Relaxed structures: TiSiN2O

One point defect at a time was put into TiSiN2O: N vacancy (next to 1 Si and 2 Ti); Ti vacancy; Si-on-Ti antisite. The perfect cell has 30 atoms. Its lattice was held, and the atoms relaxed.

TiSiN2O (P1), relaxed in LDA (VASP):
30
Lattice="5.5568 4.9912 -0.0475 2.5599 -4.9912 -5.0143 -2.9969 4.9912 -4.9668" pbc="T T T"
O 3.091 1.337 -8.444
N 0.484 0.741 -7.939
Si 0.237 -0.939 -7.634
Si 1.886 1.557 -7.361
N 1.639 -1.755 -7.056
N 1.639 3.237 -7.056
O -0.968 3.834 -6.551
O 4.589 3.834 -6.599
Ti 2.937 -0.953 -5.911
N 2.385 0.83 -5.873
Ti 2.937 4.038 -5.911
N 2.385 5.822 -5.873
N 2.734 -1.665 -4.155
N 2.734 3.326 -4.155
N 2.734 8.317 -4.155
Ti 2.182 -3.448 -4.117
Ti 2.182 1.543 -4.117
Ti 2.182 6.534 -4.117
O 6.088 1.337 -3.477
O 0.531 1.337 -3.429
N 3.481 0.741 -2.973
N 3.481 5.732 -2.973
Si 3.234 -0.939 -2.667
Si 3.234 4.053 -2.667
Si 4.882 1.557 -2.394
Si -0.674 1.557 -2.347
N 4.636 3.237 -2.09
O 2.029 3.834 -1.584
N -0.175 0.83 -0.859
Ti 5.934 4.038 -0.944

A neutral N vacancy (next to 1 Si and 2 Ti) in TiSiN2O (P1), 30-atom cell, spin-polarized, relaxed in LDA (VASP):
29
Lattice="5.5568 4.9912 -0.0475 2.5599 -4.9912 -5.0143 -2.9969 4.9912 -4.9668" pbc="T T T"
O 3.146 1.326 -8.4
N 0.503 0.748 -7.956
Si 0.25 -0.931 -7.635
Si 1.907 1.528 -7.347
N 1.638 3.214 -7.091
N 1.62 -1.748 -6.955
O -1.045 3.771 -6.774
O 4.557 3.851 -6.648
Ti 2.919 4.029 -5.927
N 2.403 5.819 -5.909
Ti 2.937 -0.976 -5.802
N 2.339 0.804 -5.828
N 2.835 8.277 -4.163
Ti 2.214 -3.346 -4.105
Ti 2.166 1.566 -4.094
N 2.715 3.357 -4.141
Ti 2.221 6.516 -4.125
O 6.082 1.517 -3.546
O 0.519 1.377 -3.385
N 3.504 0.696 -3.03
N 3.478 5.731 -2.913
Si 3.236 -1.017 -2.823
Si 3.203 4.054 -2.631
Si 4.882 1.562 -2.421
Si -0.678 1.564 -2.284
N 4.587 3.224 -2.039
O 1.989 3.798 -1.538
Ti 5.947 4.029 -0.958
N -0.134 0.833 -0.81

A neutral Ti vacancy in TiSiN2O (P1), 30-atom cell, spin-polarized, relaxed in LDA (VASP):
29
Lattice="5.5568 4.9912 -0.0475 2.5599 -4.9912 -5.0143 -2.9969 4.9912 -4.9668" pbc="T T T"
O 2.994 1.408 -8.598
N 0.437 0.734 -7.804
Si 5.695 4.06 -7.666
Si 1.867 1.575 -7.442
Si 0.228 4.115 -7.431
N 1.557 -1.792 -7.135
N 1.608 3.21 -6.999
O 4.559 3.758 -6.539
O -0.972 3.879 -6.373
N 2.397 0.721 -6.046
Ti 2.934 -1.104 -5.946
Ti 2.925 3.982 -5.836
N 2.414 5.797 -5.802
Ti 2.193 1.247 -4.2
N 2.8 3.097 -4.157
N 2.725 -0.883 -4.091
Ti 2.157 6.56 -4.107
N 2.657 8.355 -4.143
O 0.49 1.337 -3.617
O 6.09 1.113 -3.474
N 3.465 5.647 -3.031
N 3.529 0.813 -2.741
Si 3.259 3.945 -2.715
Si -0.687 1.545 -2.479
Si 5.049 1.573 -2.356
N 4.704 3.254 -2.06
O 2.025 3.783 -1.637
N 0.061 1.018 -1.03
Ti 5.895 4.191 -0.874

A neutral Si-on-Ti antisite in TiSiN2O (P1), 30-atom cell, relaxed in LDA (VASP):
30
Lattice="5.5568 4.9912 -0.0475 2.5599 -4.9912 -5.0143 -2.9969 4.9912 -4.9668" pbc="T T T"
O 3.1 1.317 -8.423
N 0.414 0.755 -8.028
Si 0.215 -0.939 -7.682
Si 1.837 1.534 -7.394
N 1.624 -1.72 -7.054
N 1.6 3.21 -7.071
O 4.547 3.817 -6.671
O -0.98 3.983 -6.574
Ti 2.915 -0.938 -5.882
N 2.277 0.822 -5.87
Ti 2.912 4 -5.934
N 2.391 5.79 -5.92
N 2.274 -4.107 -5.684
N 2.693 -1.753 -4.152
N 2.769 8.268 -4.202
Si 2.227 -3.419 -4.08
Ti 2.166 1.54 -4.092
N 2.716 3.326 -4.147
Ti 2.193 6.494 -4.138
O 6.283 1.396 -3.477
O 0.6 1.295 -3.207
N 3.599 0.713 -3.121
N 3.501 5.732 -2.955
Si 3.227 -0.94 -2.716
Si 3.236 4.046 -2.653
Si 4.99 1.55 -2.472
Si -0.696 1.57 -2.228
N 4.666 3.224 -2.118
O 2.024 3.858 -1.565
Ti 5.916 4.092 -0.943
